Relaxed structures: Mo2CrRuN4

In Mo2CrRuN4, one N atom in 16 (next to 3 Mo and 3 Ru) was replaced by C, O or Cl. All runs used one cell of 32 atoms, in which the atoms and the lattice relaxed.

Mo2CrRuN4 (P-3m1), relaxed in HISS:
{"group": "P-3m1", "cell": {"a": 2.838, "c": 10.831}, "sites": [["Cr", "1a", 0, 0, 0], ["Mo", "2c", 0, 0, 0.2464], ["N", "2d", "1/3", "2/3", 0.1272], ["N", "2d", "1/3", "2/3", 0.3672], ["Ru", "1b", 0, 0, 0.5]]}

C substituting for N (next to 3 Mo and 3 Ru) in Mo2CrRuN4 (P-3m1), 1 in 16, spin-polarized, relaxed in r2SCAN:
{"group": "P3m1", "cell": {"a": 5.754, "c": 10.933}, "sites": [["C", "1a", 0, 0, 0.3814], ["Cr", "1b", "1/3", "2/3", 0.0047], ["Cr", "3d", 0.3333, 0.1667, 0.9979], ["Mo", "1b", "1/3", "2/3", 0.2474], ["Mo", "1b", "1/3", "2/3", 0.7602], ["Mo", "3d", 0.3338, 0.1669, 0.7551], ["Mo", "3d", 0.3344, 0.1672, 0.2424], ["N", "1a", 0, 0, 0.1207], ["N", "1c", "2/3", "1/3", 0.6437], ["N", "1c", "2/3", "1/3", 0.8869], ["N", "3d", 0.0028, 0.5014, 0.1164], ["N", "3d", 0.1661, 0.3322, 0.8815], ["N", "3d", 0.1688, 0.3376, 0.6355], ["N", "3d", 0.5021, 0.0042, 0.3619], ["Ru", "1b", "1/3", "2/3", 0.5143], ["Ru", "3d", 0.3325, 0.1662, 0.4894]]}

C substituting for N (next to 3 Mo and 3 Ru) in Mo2CrRuN4 (P-3m1), 1 in 16, spin-polarized, relaxed in PBEsol:
{"group": "P3m1", "cell": {"a": 5.633, "c": 10.916}, "sites": [["C", "1a", 0, 0, 0.3776], ["Cr", "1b", "1/3", "2/3", 0.0023], ["Cr", "3d", 0.3506, 0.1753, 0.9982], ["Mo", "1b", "1/3", "2/3", 0.2442], ["Mo", "1b", "1/3", "2/3", 0.7606], ["Mo", "3d", 0.3331, 0.1665, 0.7566], ["Mo", "3d", 0.3331, 0.1666, 0.2416], ["N", "1a", 0, 0, 0.1176], ["N", "1c", "2/3", "1/3", 0.6427], ["N", "1c", "2/3", "1/3", 0.8839], ["N", "3d", 0.0013, 0.5007, 0.1155], ["N", "3d", 0.1659, 0.3319, 0.8847], ["N", "3d", 0.1684, 0.3368, 0.6359], ["N", "3d", 0.5013, 0.0025, 0.3624], ["Ru", "1b", "1/3", "2/3", 0.5095], ["Ru", "3d", 0.3331, 0.1665, 0.4922]]}

C substituting for N (next to 3 Mo and 3 Ru) in Mo2CrRuN4 (P-3m1), 1 in 16, spin-polarized, relaxed in HSE06 (doubtful):
{"group": "P3m1", "cell": {"a": 5.757, "c": 10.846}, "sites": [["C", "1a", 0, 0, 0.3753], ["Cr", "1b", "1/3", "2/3", 0.0018], ["Cr", "3d", 0.3332, 0.1666, 0.0005], ["Mo", "1b", "1/3", "2/3", 0.2482], ["Mo", "1b", "1/3", "2/3", 0.7534], ["Mo", "3d", 0.3329, 0.1664, 0.2469], ["Mo", "3d", 0.3338, 0.1669, 0.7531], ["N", "1a", 0, 0, 0.1231], ["N", "1c", "2/3", "1/3", 0.6396], ["N", "1c", "2/3", "1/3", 0.8774], ["N", "3d", 0.0022, 0.5011, 0.1218], ["N", "3d", 0.1668, 0.3336, 0.8761], ["N", "3d", 0.167, 0.334, 0.6347], ["N", "3d", 0.5008, 0.0016, 0.3692], ["Ru", "1b", "1/3", "2/3", 0.4976], ["Ru", "3d", 0.3308, 0.1654, 0.4923]]}

C substituting for N (next to 3 Mo and 3 Ru) in Mo2CrRuN4 (P-3m1), 1 in 16, spin-polarized, relaxed in HISS (doubtful):
{"group": "P3m1", "cell": {"a": 5.762, "c": 10.802}, "sites": [["C", "1a", 0, 0, 0.3745], ["Cr", "1b", "1/3", "2/3", 0.0019], ["Cr", "3d", 0.3331, 0.1666, 0.0007], ["Mo", "1b", "1/3", "2/3", 0.2513], ["Mo", "1b", "1/3", "2/3", 0.7518], ["Mo", "3d", 0.3306, 0.1653, 0.2482], ["Mo", "3d", 0.3327, 0.1663, 0.7516], ["N", "1a", 0, 0, 0.13], ["N", "1c", "2/3", "1/3", 0.6367], ["N", "1c", "2/3", "1/3", 0.869], ["N", "3d", 0.0042, 0.5021, 0.1226], ["N", "3d", 0.1668, 0.3337, 0.8753], ["N", "3d", 0.1668, 0.3337, 0.6351], ["N", "3d", 0.5026, 0.0053, 0.3761], ["Ru", "1b", "1/3", "2/3", 0.4848], ["Ru", "3d", 0.3285, 0.1643, 0.4904]]}

O substituting for N (next to 3 Mo and 3 Ru) in Mo2CrRuN4 (P-3m1), 1 in 16, spin-polarized, relaxed in r2SCAN:
{"group": "P3m1", "cell": {"a": 5.745, "c": 11.015}, "sites": [["Cr", "1b", "1/3", "2/3", 0.993], ["Cr", "3d", 0.3322, 0.1661, 0.002], ["Mo", "1b", "1/3", "2/3", 0.2384], ["Mo", "1b", "1/3", "2/3", 0.7524], ["Mo", "3d", 0.331, 0.1655, 0.7599], ["Mo", "3d", 0.3391, 0.1695, 0.2415], ["N", "1a", 0, 0, 0.1131], ["N", "1c", "2/3", "1/3", 0.6271], ["N", "1c", "2/3", "1/3", 0.8798], ["N", "3d", 0.1649, 0.3297, 0.6379], ["N", "3d", 0.1675, 0.3349, 0.8844], ["N", "3d", 0.5, 0, 0.3608], ["N", "3d", 0.5008, 0.0016, 0.1166], ["O", "1a", 0, 0, 0.3524], ["Ru", "1b", "1/3", "2/3", 0.4853], ["Ru", "3d", 0.3432, 0.1716, 0.5162]]}

O substituting for N (next to 3 Mo and 3 Ru) in Mo2CrRuN4 (P-3m1), 1 in 16, spin-polarized, relaxed in PBEsol:
{"group": "P3m1", "cell": {"a": 5.63, "c": 10.979}, "sites": [["Cr", "1b", "1/3", "2/3", 0.9947], ["Cr", "3d", 0.3179, 0.1589, 0.0016], ["Mo", "1b", "1/3", "2/3", 0.2384], ["Mo", "1b", "1/3", "2/3", 0.7547], ["Mo", "3d", 0.3325, 0.1663, 0.7603], ["Mo", "3d", 0.3387, 0.1693, 0.2405], ["N", "1a", 0, 0, 0.1152], ["N", "1c", "2/3", "1/3", 0.6323], ["N", "1c", "2/3", "1/3", 0.8838], ["N", "3d", 0.0004, 0.5002, 0.3625], ["N", "3d", 0.1652, 0.3304, 0.637], ["N", "3d", 0.1669, 0.3339, 0.885], ["N", "3d", 0.501, 0.002, 0.1143], ["O", "1a", 0, 0, 0.3514], ["Ru", "1b", "1/3", "2/3", 0.4877], ["Ru", "3d", 0.3425, 0.1712, 0.5128]]}

O substituting for N (next to 3 Mo and 3 Ru) in Mo2CrRuN4 (P-3m1), 1 in 16, spin-polarized, relaxed in HSE06:
{"group": "P3m1", "cell": {"a": 5.719, "c": 10.933}, "sites": [["Cr", "1b", "1/3", "2/3", 0.996], ["Cr", "3d", 0.3324, 0.1662, 0.0007], ["Mo", "1b", "1/3", "2/3", 0.2433], ["Mo", "1b", "1/3", "2/3", 0.7512], ["Mo", "3d", 0.3307, 0.1653, 0.7592], ["Mo", "3d", 0.3403, 0.1701, 0.2414], ["N", "1a", 0, 0, 0.1142], ["N", "1c", "2/3", "1/3", 0.6274], ["N", "1c", "2/3", "1/3", 0.8808], ["N", "3d", 0.0018, 0.5009, 0.1186], ["N", "3d", 0.1637, 0.3273, 0.6363], ["N", "3d", 0.1685, 0.337, 0.882], ["N", "3d", 0.5024, 0.0048, 0.3608], ["O", "1a", 0, 0, 0.3532], ["Ru", "1b", "1/3", "2/3", 0.4928], ["Ru", "3d", 0.3428, 0.1714, 0.5148]]}

O substituting for N (next to 3 Mo and 3 Ru) in Mo2CrRuN4 (P-3m1), 1 in 16, spin-polarized, relaxed in HISS (doubtful):
{"group": "P3m1", "cell": {"a": 5.783, "c": 10.684}, "sites": [["Cr", "1b", "1/3", "2/3", 0.9992], ["Cr", "3d", 0.3319, 0.166, 0.0012], ["Mo", "1b", "1/3", "2/3", 0.2499], ["Mo", "1b", "1/3", "2/3", 0.7514], ["Mo", "3d", 0.3325, 0.1663, 0.7525], ["Mo", "3d", 0.3436, 0.1718, 0.2441], ["N", "1a", 0, 0, 0.112], ["N", "1c", "2/3", "1/3", 0.6207], ["N", "1c", "2/3", "1/3", 0.8785], ["N", "3d", 0.0038, 0.5019, 0.1191], ["N", "3d", 0.1653, 0.3307, 0.625], ["N", "3d", 0.1676, 0.3352, 0.8808], ["N", "3d", 0.5006, 0.0012, 0.3631], ["O", "1a", 0, 0, 0.3619], ["Ru", "1b", "1/3", "2/3", 0.5188], ["Ru", "3d", 0.3394, 0.1697, 0.5166]]}

Cl substituting for N (next to 3 Mo and 3 Ru) in Mo2CrRuN4 (P-3m1), 1 in 16, spin-polarized, relaxed in r2SCAN:
{"group": "P3m1", "cell": {"a": 5.742, "c": 11.848}, "sites": [["Cl", "1a", 0, 0, 0.3816], ["Cr", "1b", "1/3", "2/3", 0.991], ["Cr", "3d", 0.3316, 0.1658, 0.9986], ["Mo", "1b", "1/3", "2/3", 0.2149], ["Mo", "1b", "1/3", "2/3", 0.7654], ["Mo", "3d", 0.329, 0.1645, 0.7725], ["Mo", "3d", 0.3434, 0.1717, 0.2231], ["N", "1a", 0, 0, 0.1095], ["N", "1c", "2/3", "1/3", 0.6419], ["N", "1c", "2/3", "1/3", 0.8847], ["N", "3d", 0.0049, 0.5024, 0.3235], ["N", "3d", 0.1653, 0.3307, 0.6645], ["N", "3d", 0.1662, 0.3324, 0.8884], ["N", "3d", 0.5002, 0.0003, 0.1008], ["Ru", "1b", "1/3", "2/3", 0.4546], ["Ru", "3d", 0.3405, 0.1703, 0.5474]]}

Cl substituting for N (next to 3 Mo and 3 Ru) in Mo2CrRuN4 (P-3m1), 1 in 16, spin-polarized, relaxed in PBEsol:
{"group": "P3m1", "cell": {"a": 5.612, "c": 11.835}, "sites": [["Cl", "1a", 0, 0, 0.38], ["Cr", "1b", "1/3", "2/3", 0.9906], ["Cr", "3d", 0.312, 0.156, 0.999], ["Mo", "1b", "1/3", "2/3", 0.2121], ["Mo", "1b", "1/3", "2/3", 0.7656], ["Mo", "3d", 0.3305, 0.1652, 0.7741], ["Mo", "3d", 0.3423, 0.1712, 0.2236], ["N", "1a", 0, 0, 0.1113], ["N", "1c", "2/3", "1/3", 0.646], ["N", "1c", "2/3", "1/3", 0.8884], ["N", "3d", 0.0094, 0.5047, 0.3265], ["N", "3d", 0.1662, 0.3324, 0.889], ["N", "3d", 0.1664, 0.3327, 0.6618], ["N", "3d", 0.5013, 0.0026, 0.0996], ["Ru", "1b", "1/3", "2/3", 0.4411], ["Ru", "3d", 0.3363, 0.1682, 0.5481]]}

Cl substituting for N (next to 3 Mo and 3 Ru) in Mo2CrRuN4 (P-3m1), 1 in 16, spin-polarized, relaxed in HSE06:
{"group": "P3m1", "cell": {"a": 5.709, "c": 11.831}, "sites": [["Cl", "1a", 0, 0, 0.3806], ["Cr", "1b", "1/3", "2/3", 0.9913], ["Cr", "3d", 0.3324, 0.1662, 0.9982], ["Mo", "1b", "1/3", "2/3", 0.2158], ["Mo", "1b", "1/3", "2/3", 0.7658], ["Mo", "3d", 0.3292, 0.1646, 0.772], ["Mo", "3d", 0.3436, 0.1718, 0.2223], ["N", "1a", 0, 0, 0.1086], ["N", "1c", "2/3", "1/3", 0.6415], ["N", "1c", "2/3", "1/3", 0.8837], ["N", "3d", 0.0027, 0.5014, 0.322], ["N", "3d", 0.1648, 0.3297, 0.6657], ["N", "3d", 0.1665, 0.333, 0.8874], ["N", "3d", 0.5003, 0.0007, 0.1017], ["Ru", "1b", "1/3", "2/3", 0.4603], ["Ru", "3d", 0.3401, 0.1701, 0.5482]]}

Cl substituting for N (next to 3 Mo and 3 Ru) in Mo2CrRuN4 (P-3m1), 1 in 16, spin-polarized, relaxed in HISS:
{"group": "P3m1", "cell": {"a": 5.704, "c": 11.846}, "sites": [["Cl", "1a", 0, 0, 0.3837], ["Cr", "1b", "1/3", "2/3", 0.9918], ["Cr", "3d", 0.3321, 0.1661, 0.9986], ["Mo", "1b", "1/3", "2/3", 0.2158], ["Mo", "1b", "1/3", "2/3", 0.7672], ["Mo", "3d", 0.3287, 0.1643, 0.7726], ["Mo", "3d", 0.3447, 0.1723, 0.2209], ["N", "1a", 0, 0, 0.1047], ["N", "1c", "2/3", "1/3", 0.6437], ["N", "1c", "2/3", "1/3", 0.8848], ["N", "3d", 0.0022, 0.5011, 0.0999], ["N", "3d", 0.0026, 0.5013, 0.3192], ["N", "3d", 0.1647, 0.3293, 0.6677], ["N", "3d", 0.1668, 0.3337, 0.8869], ["Ru", "1b", "1/3", "2/3", 0.4631], ["Ru", "3d", 0.342, 0.171, 0.5493]]}
